Relaxed structures: InB2N2P

In InB2N2P, every P atom was replaced by As or Sb. Each began in the structure of InB2N2P, and the atoms and the lattice relaxed within its symmetry.

InB2N2P (Cm), unstable to distortion according to a learned potential, relaxed in PBE (SIESTA):
{"group": "Cm", "cell": {"a": 15.77, "b": 3.058, "c": 9.765, "beta": 126.59}, "sites": [["B", "2a", 0.0737, 0, 0.504], ["B", "2a", 0.1789, 0.5, 0.4332], ["B", "2a", 0.3423, 0, 0.027], ["B", "2a", 0.4438, 0.5, 0.9499], ["In", "2a", 0.1981, 0.5, 0.1001], ["In", "2a", 0.4358, 0, 0.5884], ["N", "2a", 0.0066, 0, 0.5515], ["N", "2a", 0.1097, 0.5, 0.4797], ["N", "2a", 0.274, 0, 0.0721], ["N", "2a", 0.3781, 0.5, 0.0031], ["P", "2a", 0.2311, 0, 0.3876], ["P", "2a", 0.4945, 0, 0.9035]]}

InB2N2As (Cm), unstable to distortion according to a learned potential, relaxed in PBEsol (VASP):
{"group": "Cm", "cell": {"a": 15.728, "b": 3.088, "c": 9.898, "beta": 126.5}, "sites": [["As", "2a", 0.2287, 0, 0.3797], ["As", "2a", 0.4962, 0, 0.9004], ["B", "2a", 0.0709, 0, 0.5029], ["B", "2a", 0.1735, 0.5, 0.4306], ["B", "2a", 0.3451, 0, 0.0329], ["B", "2a", 0.443, 0.5, 0.9526], ["In", "2a", 0.2033, 0.5, 0.102], ["In", "2a", 0.4368, 0, 0.5862], ["N", "2a", 0.0048, 0, 0.5494], ["N", "2a", 0.1065, 0.5, 0.4785], ["N", "2a", 0.2773, 0, 0.0761], ["N", "2a", 0.3804, 0.5, 0.0088]]}

InB2N2As (Cm), unstable to distortion according to a learned potential, relaxed in PBE (SIESTA):
{"group": "Cm", "cell": {"a": 15.894, "b": 3.129, "c": 10.097, "beta": 126.0}, "sites": [["As", "2a", 0.229, 0, 0.3806], ["As", "2a", 0.4956, 0, 0.8994], ["B", "2a", 0.0712, 0, 0.5031], ["B", "2a", 0.1735, 0.5, 0.4307], ["B", "2a", 0.3449, 0, 0.0319], ["B", "2a", 0.4424, 0.5, 0.9513], ["In", "2a", 0.2028, 0.5, 0.1013], ["In", "2a", 0.4369, 0, 0.5868], ["N", "2a", 0.0063, 0, 0.5522], ["N", "2a", 0.1063, 0.5, 0.478], ["N", "2a", 0.2781, 0, 0.0773], ["N", "2a", 0.3798, 0.5, 0.0074]]}

InB2N2Sb (Cm), unstable to distortion according to a learned potential, relaxed in PBEsol (VASP):
{"group": "Cm", "cell": {"a": 16.193, "b": 2.998, "c": 11.269, "beta": 114.57}, "sites": [["B", "2a", 0.0674, 0, 0.0559], ["B", "2a", 0.1695, 0.5, 0.9846], ["B", "2a", 0.3217, 0, 0.5511], ["B", "2a", 0.425, 0.5, 0.4822], ["In", "2a", 0.0653, 0.5, 0.4027], ["In", "2a", 0.3052, 0, 0.8939], ["N", "2a", 0.1328, 0, 0.0099], ["N", "2a", 0.2348, 0.5, 0.9397], ["N", "2a", 0.3875, 0, 0.506], ["N", "2a", 0.4921, 0.5, 0.441], ["Sb", "2a", 0.245, 0.5, 0.6196], ["Sb", "2a", 0.4871, 0, 0.1134]]}

InB2N2As (Cm), held on the lattice of InB2N2P, relaxed in PBEsol (VASP):
{"group": "Cm", "cell": {"a": 15.687, "b": 3.019, "c": 9.481, "beta": 126.76}, "sites": [["As", "2a", 0.0077, 0.5, 0.1103], ["As", "2a", 0.2852, 0.5, 0.6422], ["B", "2a", 0.0457, 0, 0.0295], ["B", "2a", 0.1387, 0.5, 0.9407], ["B", "2a", 0.3295, 0, 0.57], ["B", "2a", 0.4286, 0.5, 0.491], ["In", "2a", 0.0811, 0.5, 0.4432], ["In", "2a", 0.3052, 0, 0.926], ["N", "2a", 0.0021, 0, 0.4586], ["N", "2a", 0.1002, 0, 0.9565], ["N", "2a", 0.2184, 0.5, 0.9223], ["N", "2a", 0.3909, 0, 0.5098]]}

InB2N2As (Cm), held on the lattice of InB2N2P, relaxed in PBE (SIESTA):
{"group": "Cm", "cell": {"a": 15.765, "b": 3.058, "c": 9.773, "beta": 126.62}, "sites": [["As", "2a", 0.2158, 0, 0.3587], ["As", "2a", 0.4883, 0, 0.8841], ["B", "2a", 0.0765, 0, 0.5155], ["B", "2a", 0.1723, 0.5, 0.4309], ["B", "2a", 0.356, 0, 0.0502], ["B", "2a", 0.4472, 0.5, 0.9585], ["In", "2a", 0.1937, 0.5, 0.0769], ["In", "2a", 0.4222, 0, 0.5598], ["N", "2a", 0.0065, 0, 0.5562], ["N", "2a", 0.1127, 0.5, 0.4938], ["N", "2a", 0.2834, 0, 0.086], ["N", "2a", 0.3921, 0.5, 0.0295]]}
